Relaxed structures: LaTiNO2

In LaTiNO2, every La atom was replaced by Sc or Lu. Each began in the structure of LaTiNO2, and the atoms and the lattice relaxed within its symmetry.

LaTiNO2 (I212121), relaxed in HSE06 (our DFT code):
{"group": "I2_12_12_1", "cell": {"a": 5.594, "b": 5.603, "c": 7.75}, "sites": [["La", "4b", 0.25, 0.4926, 0], ["N", "4c", 0, 0.25, 0.2156], ["O", "4b", 0.25, 0.0725, 0.5], ["O", "4c", 0, 0.25, 0.7942], ["Ti", "4a", 0.2296, 0, 0.25]]}

LaTiNO2 (I212121), relaxed in AM05 (Quantum ESPRESSO):
{"group": "I2_12_12_1", "cell": {"a": 5.588, "b": 5.61, "c": 7.738}, "sites": [["La", "4b", 0.25, 0.4917, 0], ["N", "4c", 0, 0.25, 0.2138], ["O", "4b", 0.25, 0.0758, 0.5], ["O", "4c", 0, 0.25, 0.7968], ["Ti", "4a", 0.2306, 0, 0.25]]}

LaTiNO2 (I212121), relaxed in r2SCAN+rVV10 (our DFT code):
{"group": "I2_12_12_1", "cell": {"a": 5.597, "b": 5.618, "c": 7.755}, "sites": [["La", "4b", 0.25, 0.4935, 0], ["N", "4c", 0, 0.25, 0.2152], ["O", "4b", 0.25, 0.0719, 0.5], ["O", "4c", 0, 0.25, 0.7928], ["Ti", "4a", 0.2307, 0, 0.25]]}

LaTiNO2 (I212121), relaxed in TM (VASP):
{"group": "I2_12_12_1", "cell": {"a": 5.617, "b": 5.643, "c": 7.776}, "sites": [["La", "4b", 0.25, 0.4928, 0], ["N", "4c", 0, 0.25, 0.2138], ["O", "4b", 0.25, 0.0741, 0.5], ["O", "4c", 0, 0.25, 0.7939], ["Ti", "4a", 0.2312, 0, 0.25]]}

LaTiNO2 (I212121), relaxed in HISS (our DFT code):
{"group": "I2_12_12_1", "cell": {"a": 5.575, "b": 5.585, "c": 7.736}, "sites": [["La", "4b", 0.25, 0.4938, 0], ["N", "4c", 0, 0.25, 0.2172], ["O", "4b", 0.25, 0.0689, 0.5], ["O", "4c", 0, 0.25, 0.7912], ["Ti", "4a", 0.2293, 0, 0.25]]}

ScTiNO2 (I212121), unstable to distortion according to a learned potential, relaxed in PBEsol (our DFT code):
{"group": "I2_12_12_1", "cell": {"a": 5.198, "b": 5.396, "c": 7.559}, "sites": [["N", "4c", 0, 0.25, 0.9233], ["O", "4a", 0.1046, 0.5, 0.25], ["O", "4c", 0, 0.25, 0.5789], ["Sc", "4a", 0.2065, 0, 0.75], ["Ti", "4b", 0.25, 0.4822, 0]]}

ScTiNO2 (I212121), unstable to distortion according to a learned potential, relaxed in AM05 (Quantum ESPRESSO):
{"group": "I2_12_12_1", "cell": {"a": 5.203, "b": 5.407, "c": 7.577}, "sites": [["N", "4c", 0, 0.25, 0.9235], ["O", "4a", 0.1044, 0.5, 0.25], ["O", "4c", 0, 0.25, 0.5791], ["Sc", "4a", 0.2058, 0, 0.75], ["Ti", "4b", 0.25, 0.4817, 0]]}

ScTiNO2 (I212121), unstable to distortion according to a learned potential, relaxed in r2SCAN+rVV10 (our DFT code):
{"group": "I2_12_12_1", "cell": {"a": 5.206, "b": 5.405, "c": 7.585}, "sites": [["N", "4c", 0, 0.25, 0.9238], ["O", "4a", 0.1051, 0.5, 0.25], ["O", "4c", 0, 0.25, 0.5779], ["Sc", "4a", 0.2074, 0, 0.75], ["Ti", "4b", 0.25, 0.482, 0]]}

ScTiNO2 (I212121), unstable to distortion according to a learned potential, relaxed in TM (VASP):
{"group": "I2_12_12_1", "cell": {"a": 5.258, "b": 5.432, "c": 7.606}, "sites": [["N", "4c", 0, 0.25, 0.9237], ["O", "4a", 0.107, 0.5, 0.25], ["O", "4c", 0, 0.25, 0.5767], ["Sc", "4a", 0.208, 0, 0.75], ["Ti", "4b", 0.25, 0.4822, 0]]}

ScTiNO2 (I212121), unstable to distortion according to a learned potential, relaxed in HISS (our DFT code):
{"group": "I2_12_12_1", "cell": {"a": 5.174, "b": 5.384, "c": 7.58}, "sites": [["N", "4c", 0, 0.25, 0.9248], ["O", "4a", 0.1065, 0.5, 0.25], ["O", "4c", 0, 0.25, 0.5774], ["Sc", "4a", 0.207, 0, 0.75], ["Ti", "4b", 0.25, 0.4808, 0]]}

LuTiNO2 (I212121), unstable to distortion according to a learned potential, relaxed in PBEsol (our DFT code):
{"group": "I2_12_12_1", "cell": {"a": 5.367, "b": 5.442, "c": 7.6}, "sites": [["Lu", "4a", 0.2188, 0.5, 0.25], ["N", "4c", 0, 0.25, 0.0638], ["O", "4a", 0.128, 0, 0.75], ["O", "4c", 0, 0.25, 0.4294], ["Ti", "4b", 0.25, 0.0194, 0]]}

LuTiNO2 (I212121), unstable to distortion according to a learned potential, relaxed in r2SCAN+rVV10 (our DFT code):
{"group": "I2_12_12_1", "cell": {"a": 5.373, "b": 5.446, "c": 7.618}, "sites": [["Lu", "4a", 0.2198, 0.5, 0.25], ["N", "4c", 0, 0.25, 0.0635], ["O", "4a", 0.1285, 0, 0.75], ["O", "4c", 0, 0.25, 0.4303], ["Ti", "4b", 0.25, 0.0196, 0]]}

LuTiNO2 (I212121), unstable to distortion according to a learned potential, relaxed in TM (VASP):
{"group": "I2_12_12_1", "cell": {"a": 5.416, "b": 5.479, "c": 7.643}, "sites": [["Lu", "4a", 0.2184, 0.5, 0.25], ["N", "4c", 0, 0.25, 0.0636], ["O", "4a", 0.1294, 0, 0.75], ["O", "4c", 0, 0.25, 0.4317], ["Ti", "4b", 0.25, 0.0193, 0]]}

LuTiNO2 (I212121), unstable to distortion according to a learned potential, relaxed in HISS (our DFT code):
{"group": "I2_12_12_1", "cell": {"a": 5.356, "b": 5.434, "c": 7.61}, "sites": [["Lu", "4a", 0.221, 0.5, 0.25], ["N", "4c", 0, 0.25, 0.0609], ["O", "4a", 0.1327, 0, 0.75], ["O", "4c", 0, 0.25, 0.4323], ["Ti", "4b", 0.25, 0.0206, 0]]}

LuTiNO2 (I212121), held on the lattice of LaTiNO2, relaxed in HSE06 (our DFT code):
{"group": "I2_12_12_1", "cell": {"a": 5.594, "b": 5.603, "c": 7.75}, "sites": [["Lu", "4b", 0.25, 0.4655, 0], ["N", "4c", 0, 0.25, 0.1915], ["O", "4b", 0.25, 0.1197, 0.5], ["O", "4c", 0, 0.25, 0.8231], ["Ti", "4a", 0.2255, 0, 0.25]]}

LuTiNO2 (I212121), held on the lattice of LaTiNO2, relaxed in PBEsol (our DFT code):
{"group": "I2_12_12_1", "cell": {"a": 5.576, "b": 5.602, "c": 7.72}, "sites": [["Lu", "4b", 0.25, 0.4638, 0], ["N", "4c", 0, 0.25, 0.189], ["O", "4b", 0.25, 0.1235, 0.5], ["O", "4c", 0, 0.25, 0.825], ["Ti", "4a", 0.2267, 0, 0.25]]}

LuTiNO2 (I212121), held on the lattice of LaTiNO2, relaxed in r2SCAN+rVV10 (our DFT code):
{"group": "I2_12_12_1", "cell": {"a": 5.597, "b": 5.618, "c": 7.755}, "sites": [["Lu", "4b", 0.25, 0.4647, 0], ["N", "4c", 0, 0.25, 0.1892], ["O", "4b", 0.25, 0.1234, 0.5], ["O", "4c", 0, 0.25, 0.8244], ["Ti", "4a", 0.2263, 0, 0.25]]}

LuTiNO2 (I212121), held on the lattice of LaTiNO2, relaxed in TM (VASP):
{"group": "I2_12_12_1", "cell": {"a": 5.618, "b": 5.643, "c": 7.776}, "sites": [["Lu", "4b", 0.25, 0.4667, 0], ["N", "4c", 0, 0.25, 0.1889], ["O", "4b", 0.25, 0.1219, 0.5], ["O", "4c", 0, 0.25, 0.8225], ["Ti", "4a", 0.2272, 0, 0.25]]}

LuTiNO2 (I212121), held on the lattice of LaTiNO2, relaxed in HISS (our DFT code):
{"group": "I2_12_12_1", "cell": {"a": 5.575, "b": 5.585, "c": 7.735}, "sites": [["Lu", "4b", 0.25, 0.4664, 0], ["N", "4c", 0, 0.25, 0.1916], ["O", "4b", 0.25, 0.1185, 0.5], ["O", "4c", 0, 0.25, 0.822], ["Ti", "4a", 0.2254, 0, 0.25]]}
